Relaxed structures: Ti7TaSiC3

Shear strain was applied to Ti7TaSiC3 between [001] and [010]. The strain is the decrease of the right angle between them, in hundredths of a radian. Indices refer to the conventional cell of the ordered crystal (Cm). On the hexagonal axes of the simpler crystal in which Ti and Ta aren't told apart, [010] is of the type <11-20>. Only the atoms relaxed in the strained cells.

Ti7TaSiC3 (Cm), +1.5% shear strain between [001] and [010], relaxed in PBE (Quantum ESPRESSO):
12
Lattice="3.475 3.0965 -4.6188 3.4289 -3.0448 -4.6188 -6.2887 -0.0472 -0.0002" pbc="T T T"
Ti 5.306 0.056 -8.248
Ti 1.952 -0.005 -7.98
Ti 0.563 -1.461 -5.946
Ti 0.622 1.47 -5.944
Ti 3.315 -1.465 -5.616
Ti 3.376 1.519 -5.614
C -2.932 -1.559 -3.467
Ta 1.89 0.031 -3.537
C -2.91 1.512 -3.468
Ti -1.401 -0.029 -3.334
C -1.485 -0.011 -1.179
Si -4.603 -0.032 -1.091

Ti7TaSiC3 (Cm), +3% shear strain between [001] and [010], relaxed in PBE (Quantum ESPRESSO):
12
Lattice="3.498 3.1224 -4.6188 3.4059 -3.0189 -4.6188 -6.2887 -0.0943 -0.0002" pbc="T T T"
Ti 5.306 0.112 -8.249
Ti 1.952 -0.009 -7.98
Ti 0.534 -1.456 -5.948
Ti 0.651 1.474 -5.944
Ti 3.285 -1.437 -5.616
Ti 3.406 1.546 -5.613
C -2.944 -1.582 -3.467
Ta 1.89 0.062 -3.537
C -2.898 1.489 -3.469
Ti -1.401 -0.058 -3.334
C -1.485 -0.021 -1.179
Si -4.603 -0.064 -1.091

Ti7TaSiC3 (Cm), +4.5% shear strain between [001] and [010], relaxed in PBE (Quantum ESPRESSO):
12
Lattice="3.5211 3.1483 -4.6188 3.3829 -2.993 -4.6188 -6.2887 -0.1415 -0.0002" pbc="T T T"
Ti 5.306 0.169 -8.249
Ti 1.952 -0.014 -7.979
Ti 0.504 -1.452 -5.95
Ti 0.68 1.478 -5.943
Ti 3.255 -1.409 -5.617
Ti 3.437 1.572 -5.612
C -2.955 -1.605 -3.466
Ta 1.89 0.093 -3.537
C -2.887 1.466 -3.469
Ti -1.401 -0.086 -3.333
C -1.485 -0.032 -1.179
Si -4.603 -0.096 -1.091
